Relaxed structures from a DFT study of interstitial Ag in In2O3 (Ia-3)

They can include metastable forms and reference structures, such as a clean host or a free molecule. Learned potentials proposed many of the starting structures, and made any amorphous part.

A periodic cell (AgIn32O48, charge +1), relaxed in HSE06:
81
Lattice="0 0 -10.1568 0 10.1568 0 10.1568 0 0" pbc="T T T"
In 2.549 7.95 -10.151
O 3.7 1.373 -9.25
O 6.494 3.748 -9.195
O 1.419 6.417 -9.192
O 8.709 8.795 -9.182
Ag 1.363 1.357 -8.802
O 9.137 1.436 -8.807
O 0.917 3.698 -8.793
O 3.726 4.122 -8.778
O 6.054 6.508 -8.82
O 4.135 8.718 -8.792
O 6.418 0.971 -8.744
O 8.805 6.048 -8.734
O 1.357 9.134 -8.725
In 5.074 2.535 -7.981
In 10.149 7.6 -7.948
In 7.951 0.011 -7.613
In 2.183 5.073 -7.627
In 7.249 5.088 -7.629
In 3.004 10.004 -7.497
In 5.111 7.582 -7.257
In 10.007 2.662 -7.16
O 1.371 0.915 -6.463
O 3.728 6.029 -6.515
O 6.428 9.184 -6.501
O 4.121 1.382 -6.438
O 6.03 3.647 -6.435
O 8.751 4.184 -6.439
O 0.968 6.492 -6.415
O 9.179 8.746 -6.427
O 8.718 1.369 -6.028
O 1.384 3.725 -6.042
O 6.503 6.412 -6.044
O 3.726 8.75 -5.976
In 2.536 2.182 -5.089
In 7.583 2.905 -5.053
In 5.07 5.069 -5.093
In 10.156 5.101 -5.05
In 2.534 7.248 -5.074
In 7.623 7.958 -5.081
In 5.114 10.155 -5.061
In 10.153 10.151 -5.071
O 6.508 1.342 -4.109
O 3.647 3.727 -4.134
O 8.729 6.426 -4.101
O 1.429 8.804 -4.114
O 3.748 0.968 -3.67
O 0.971 1.418 -3.745
O 9.184 3.661 -3.735
O 6.413 4.118 -3.661
O 1.342 6.054 -3.655
O 4.119 6.502 -3.75
O 6.062 8.728 -3.735
O 8.818 9.189 -3.652
In 5.088 2.534 -2.914
In 10.152 7.61 -2.904
In 2.906 5.11 -2.58
In 2.214 10.149 -2.562
In 7.258 10.152 -2.552
In 7.958 5.081 -2.54
In 0.012 2.549 -2.212
In 5.081 7.622 -2.204
O 8.795 0.981 -1.454
O 6.049 1.428 -1.358
O 4.185 3.725 -1.412
O 1.369 4.135 -1.446
O 6.428 6.062 -1.434
O 0.981 8.708 -1.367
O 3.736 9.179 -1.415
O 9.19 6.509 -1.345
O 1.436 1.355 -1.028
O 8.747 3.735 -0.984
O 3.662 6.427 -0.978
O 6.51 8.818 -0.973
In 2.663 3.006 -0.156
In 9.998 9.998 -0.166
In 7.601 2.214 -0.014
In 5.103 5.113 -0.008
In 10.152 5.09 -0.009
In 7.61 7.258 -0.01
In 5.091 10.154 -0.011

A periodic cell (AgIn32O48, net moment 1 μB), relaxed in HSE06:
81
Lattice="0 0 -10.1568 0 10.1568 0 10.1568 0 0" pbc="T T T"
In 2.55 7.95 -10.148
O 3.71 1.374 -9.256
O 6.493 3.75 -9.197
O 1.42 6.415 -9.192
O 8.705 8.796 -9.182
Ag 1.36 1.356 -8.804
O 9.126 1.44 -8.807
O 0.909 3.709 -8.79
O 3.728 4.125 -8.781
O 6.055 6.508 -8.821
O 4.138 8.719 -8.79
O 6.416 0.971 -8.742
O 8.803 6.049 -8.734
O 1.356 9.124 -8.722
In 5.073 2.534 -7.982
In 10.15 7.6 -7.949
In 7.95 0.014 -7.613
In 2.181 5.073 -7.628
In 7.248 5.087 -7.63
In 3.005 10.002 -7.494
In 5.112 7.582 -7.258
In 10.004 2.667 -7.158
O 1.373 0.908 -6.453
O 3.728 6.029 -6.515
O 6.428 9.184 -6.499
O 4.125 1.381 -6.436
O 6.03 3.648 -6.436
O 8.75 4.185 -6.437
O 0.966 6.492 -6.412
O 9.177 8.745 -6.427
O 8.719 1.371 -6.026
O 1.383 3.727 -6.038
O 6.502 6.413 -6.044
O 3.727 8.748 -5.975
In 2.535 2.181 -5.09
In 7.582 2.904 -5.052
In 5.069 5.068 -5.095
In 2.534 7.247 -5.075
In 7.625 7.959 -5.083
In 10.155 10.149 -5.071
In 5.115 10.155 -5.06
In -0.001 5.102 -5.048
O 6.508 1.342 -4.108
O 3.648 3.727 -4.133
O 8.728 6.426 -4.1
O 1.43 8.802 -4.113
O 3.751 0.966 -3.67
O 0.971 1.419 -3.747
O 9.185 3.663 -3.735
O 6.414 4.118 -3.662
O 1.343 6.054 -3.655
O 4.119 6.5 -3.749
O 6.064 8.727 -3.735
O 8.819 9.187 -3.652
In 5.088 2.533 -2.914
In 10.153 7.608 -2.904
In 2.905 5.111 -2.58
In 2.214 10.149 -2.562
In 7.259 10.152 -2.554
In 7.96 5.079 -2.539
In 0.015 2.549 -2.213
In 5.08 7.624 -2.203
O 8.796 0.98 -1.458
O 6.05 1.429 -1.36
O 4.186 3.726 -1.413
O 1.372 4.137 -1.444
O 6.428 6.062 -1.436
O 0.98 8.705 -1.367
O 3.736 9.177 -1.417
O 9.188 6.51 -1.344
O 1.44 1.355 -1.037
O 8.746 3.735 -0.986
O 3.663 6.428 -0.978
O 6.511 8.819 -0.975
In 2.667 3.005 -0.159
In 9.993 9.993 -0.17
In 7.601 2.214 -0.013
In 5.103 5.115 -0.007
In 10.15 5.091 -0.008
In 7.609 7.259 -0.01
In 5.092 10.154 -0.013

A periodic cell (AgIn32O48, charge +3, net moment 2 μB), relaxed in DD-RSH-CAM:
81
Lattice="0 0 -10.1568 0 10.1568 0 10.1568 0 0" pbc="T T T"
O 3.546 1.354 -9.201
O 6.477 3.734 -9.194
O 1.398 6.44 -9.171
O 8.699 8.753 -9.174
Ag 1.25 1.249 -8.913
O 6.441 0.992 -8.766
O 9.235 1.372 -8.817
O 0.961 3.543 -8.808
O 3.729 4.123 -8.768
O 8.805 6.01 -8.752
O 6.053 6.491 -8.816
O 4.11 8.734 -8.796
O 1.346 9.236 -8.789
In 5.079 2.56 -7.954
In 10.097 7.548 -7.93
In 2.208 5.078 -7.602
In 7.242 5.082 -7.62
In 7.937 10.135 -7.594
In 3.056 10.025 -7.48
In 5.108 7.574 -7.259
In 10.026 2.681 -7.107
O 1.355 0.961 -6.618
O 3.731 6.036 -6.503
O 6.422 9.18 -6.499
O 4.124 1.394 -6.434
O 6.037 3.659 -6.432
O 8.754 4.177 -6.437
O 0.969 6.476 -6.429
O 9.179 8.748 -6.441
O 8.735 1.366 -6.053
O 6.495 6.419 -6.054
O 1.394 3.729 -6.039
O 3.726 8.754 -5.985
In 2.561 2.207 -5.084
In 7.575 2.903 -5.055
In 5.08 5.079 -5.083
In 2.543 7.241 -5.08
In 7.607 7.951 -5.077
In 5.115 10.149 -5.056
In 10.138 10.141 -5.079
In 10.149 5.107 -5.048
O 1.411 8.804 -4.152
O 6.492 1.347 -4.11
O 3.66 3.731 -4.126
O 8.728 6.427 -4.109
O 3.734 0.969 -3.686
O 0.992 1.397 -3.721
O 9.18 3.664 -3.741
O 6.42 4.109 -3.668
O 1.348 6.052 -3.672
O 4.109 6.494 -3.743
O 6.054 8.728 -3.736
O 8.811 9.186 -3.661
In 5.083 2.542 -2.922
In 10.144 7.584 -2.941
In 2.904 5.108 -2.588
In 7.952 5.085 -2.556
In 2.233 10.095 -2.614
In 7.222 10.144 -2.579
In 10.136 2.568 -2.226
In 5.086 7.606 -2.212
O 8.755 0.988 -1.464
O 6.011 1.41 -1.359
O 4.178 3.725 -1.409
O 1.367 4.109 -1.429
O 6.427 6.053 -1.435
O 9.187 6.502 -1.352
O 0.988 8.7 -1.408
O 3.723 9.178 -1.414
O 8.748 3.722 -0.984
O 3.665 6.422 -0.983
O 6.503 8.81 -0.976
O 1.375 1.346 -0.926
In 9.857 9.857 -0.305
In 7.549 2.233 -0.067
In 2.682 3.056 -0.137
In 5.108 5.114 -0.014
In 10.142 5.083 -0.026
In 7.585 7.221 -0.018
In 2.568 7.936 -0.027
In 5.084 10.136 -0.021

A periodic cell (AgIn32O48, charge +2, net moment 1 μB), relaxed in DD-RSH-CAM:
81
Lattice="0 0 -10.1568 0 10.1568 0 10.1568 0 0" pbc="T T T"
In 2.552 7.937 -10.152
O 3.53 1.355 -9.207
O 6.482 3.729 -9.194
O 1.409 6.402 -9.19
O 8.688 8.776 -9.185
Ag 1.279 1.288 -8.929
O 6.44 0.992 -8.768
O 9.275 1.386 -8.817
O 0.934 3.65 -8.786
O 3.728 4.107 -8.786
O 6.048 6.487 -8.816
O 4.129 8.74 -8.784
O 8.798 6.04 -8.745
O 1.347 9.132 -8.75
In 5.063 2.547 -7.962
In 10.143 7.582 -7.95
In 2.192 5.074 -7.621
In 7.246 5.084 -7.624
In 7.952 10.143 -7.603
In 2.985 9.988 -7.48
In 5.109 7.576 -7.258
In 10.042 2.682 -7.123
O 1.361 0.946 -6.543
O 4.117 1.366 -6.453
O 3.726 6.028 -6.51
O 6.43 9.182 -6.499
O 6.031 3.654 -6.439
O 8.753 4.174 -6.437
O 0.97 6.481 -6.426
O 9.177 8.75 -6.441
O 8.729 1.376 -6.065
O 6.494 6.418 -6.053
O 1.39 3.729 -6.031
O 3.725 8.742 -5.984
In 2.547 2.187 -5.094
In 7.579 2.902 -5.058
In 5.073 5.071 -5.091
In 10.149 5.107 -5.051
In 2.537 7.24 -5.078
In 7.614 7.956 -5.082
In 5.11 10.148 -5.064
In 10.15 10.145 -5.087
O 6.494 1.344 -4.11
O 3.658 3.722 -4.133
O 8.729 6.427 -4.108
O 1.417 8.804 -4.135
O 0.975 1.404 -3.753
O 3.736 0.967 -3.686
O 9.18 3.663 -3.736
O 6.42 4.107 -3.671
O 1.345 6.053 -3.673
O 4.111 6.49 -3.745
O 6.051 8.728 -3.736
O 8.809 9.188 -3.665
In 5.081 2.537 -2.924
In 10.146 7.591 -2.936
In 2.904 5.112 -2.59
In 2.215 10.136 -2.583
In 7.227 10.139 -2.569
In 7.957 5.08 -2.548
In 0 2.549 -2.224
In 5.075 7.614 -2.205
O 8.759 0.966 -1.446
O 6.014 1.412 -1.356
O 4.174 3.725 -1.415
O 1.365 4.133 -1.442
O 6.426 6.052 -1.433
O 9.182 6.499 -1.353
O 0.984 8.691 -1.403
O 3.716 9.18 -1.404
O 1.397 1.361 -1.008
O 8.751 3.714 -0.985
O 3.667 6.427 -0.979
O 6.491 8.807 -0.975
In 9.916 9.878 -0.263
In 2.654 3.053 -0.159
In 7.573 2.218 -0.052
In 5.105 5.108 -0.015
In 10.141 5.083 -0.01
In 7.588 7.23 -0.015
In 5.072 10.138 -0.015

A periodic cell (AgIn32O48, charge +1), relaxed in DD-RSH-CAM:
81
Lattice="0 0 -10.1568 0 10.1568 0 10.1568 0 0" pbc="T T T"
In 2.549 7.951 -10.151
O 3.707 1.386 -9.254
O 6.489 3.743 -9.193
O 1.411 6.422 -9.191
O 8.719 8.792 -9.19
O 6.423 0.972 -8.752
Ag 1.361 1.355 -8.805
O 9.138 1.429 -8.799
O 0.912 3.705 -8.779
O 3.719 4.123 -8.792
O 6.053 6.498 -8.816
O 4.131 8.732 -8.782
O 8.798 6.053 -8.739
O 1.365 9.135 -8.732
In 5.075 2.535 -7.984
In 10.151 7.601 -7.953
In 7.952 0.011 -7.614
In 2.18 5.075 -7.628
In 7.245 5.091 -7.627
In 3.007 9.999 -7.487
In 5.111 7.583 -7.256
In 10.002 2.672 -7.157
O 1.385 0.91 -6.457
O 3.722 6.03 -6.507
O 6.434 9.183 -6.491
O 4.122 1.369 -6.445
O 6.03 3.655 -6.441
O 8.744 4.182 -6.435
O 0.97 6.487 -6.419
O 9.18 8.757 -6.437
O 8.732 1.379 -6.032
O 1.371 3.717 -6.041
O 6.492 6.421 -6.047
O 3.729 8.743 -5.979
In 2.535 2.179 -5.087
In 7.584 2.906 -5.053
In 5.069 5.068 -5.094
In 10.153 5.103 -5.051
In 2.536 7.243 -5.071
In 7.624 7.964 -5.083
In 0.001 10.149 -5.073
In 5.113 10.152 -5.059
O 6.499 1.346 -4.11
O 3.656 3.721 -4.133
O 8.736 6.434 -4.101
O 1.424 8.797 -4.109
O 3.744 0.969 -3.675
O 0.972 1.41 -3.74
O 9.184 3.671 -3.729
O 6.423 4.115 -3.672
O 1.347 6.052 -3.664
O 4.116 6.49 -3.741
O 6.062 8.735 -3.728
O 8.814 9.187 -3.663
In 5.092 2.536 -2.918
In 10.153 7.607 -2.908
In 2.907 5.109 -2.579
In 2.21 10.151 -2.561
In 7.255 10.152 -2.555
In 7.965 5.079 -2.539
In 0.012 2.549 -2.212
In 5.079 7.623 -2.198
O 8.791 0.972 -1.444
O 6.053 1.423 -1.365
O 4.183 3.728 -1.419
O 1.38 4.13 -1.432
O 6.435 6.062 -1.427
O 0.972 8.719 -1.37
O 3.726 9.179 -1.405
O 9.188 6.5 -1.349
O 1.429 1.363 -1.026
O 8.757 3.725 -0.983
O 3.671 6.434 -0.979
O 6.5 8.813 -0.975
In 2.673 3.008 -0.161
In 9.992 9.992 -0.171
In 5.09 0.001 -0.013
In 7.602 2.209 -0.012
In 5.104 5.112 -0.01
In 10.15 5.089 -0.005
In 7.608 7.255 -0.01

A periodic cell (AgIn32O48, net moment 1 μB), relaxed in DD-RSH-CAM:
81
Lattice="0 0 -10.1568 0 10.1568 0 10.1568 0 0" pbc="T T T"
In 2.549 7.951 -10.149
O 3.713 1.38 -9.252
O 6.488 3.744 -9.195
O 1.413 6.42 -9.191
O 8.714 8.792 -9.187
Ag 1.361 1.357 -8.803
O 9.13 1.431 -8.802
O 0.913 3.711 -8.784
O 3.724 4.125 -8.789
O 6.058 6.499 -8.817
O 4.135 8.728 -8.784
O 6.421 0.972 -8.749
O 8.799 6.052 -8.739
O 1.361 9.128 -8.73
In 5.075 2.534 -7.982
In 10.152 7.602 -7.952
In 7.952 0.013 -7.614
In 2.181 5.074 -7.628
In 7.248 5.087 -7.628
In 3.008 10.003 -7.492
In 5.112 7.581 -7.259
In 10.005 2.668 -7.156
O 1.38 0.911 -6.45
O 3.724 6.032 -6.507
O 6.433 9.182 -6.492
O 4.125 1.372 -6.439
O 6.032 3.655 -6.439
O 8.748 4.178 -6.434
O 0.968 6.487 -6.418
O 9.176 8.752 -6.434
O 8.728 1.377 -6.028
O 1.374 3.723 -6.039
O 6.495 6.418 -6.047
O 3.73 8.746 -5.983
In 2.535 2.18 -5.088
In 7.582 2.903 -5.052
In 5.069 5.068 -5.095
In 2.535 7.247 -5.075
In 7.625 7.962 -5.083
In 0.001 10.148 -5.073
In 5.114 10.154 -5.058
In 10.154 5.103 -5.05
O 6.499 1.346 -4.105
O 3.656 3.723 -4.131
O 8.735 6.431 -4.099
O 1.425 8.798 -4.11
O 3.745 0.968 -3.675
O 0.972 1.413 -3.743
O 9.183 3.67 -3.731
O 6.419 4.115 -3.669
O 1.346 6.057 -3.664
O 4.116 6.493 -3.744
O 6.064 8.734 -3.731
O 8.815 9.186 -3.661
In 5.088 2.534 -2.915
In 10.153 7.608 -2.905
In 2.904 5.111 -2.581
In 2.21 10.152 -2.56
In 7.258 10.152 -2.554
In 7.962 5.079 -2.539
In 0.014 2.548 -2.211
In 5.08 7.624 -2.201
O 8.792 0.975 -1.449
O 6.052 1.424 -1.364
O 4.179 3.729 -1.415
O 1.378 4.134 -1.436
O 6.432 6.063 -1.429
O 0.975 8.713 -1.37
O 3.729 9.175 -1.411
O 9.187 6.501 -1.348
O 1.431 1.36 -1.033
O 8.752 3.729 -0.987
O 3.671 6.432 -0.98
O 6.502 8.815 -0.977
In 2.669 3.008 -0.158
In 9.993 9.993 -0.169
In 5.09 0.001 -0.014
In 7.603 2.21 -0.011
In 5.104 5.113 -0.009
In 10.149 5.089 -0.006
In 7.609 7.257 -0.011
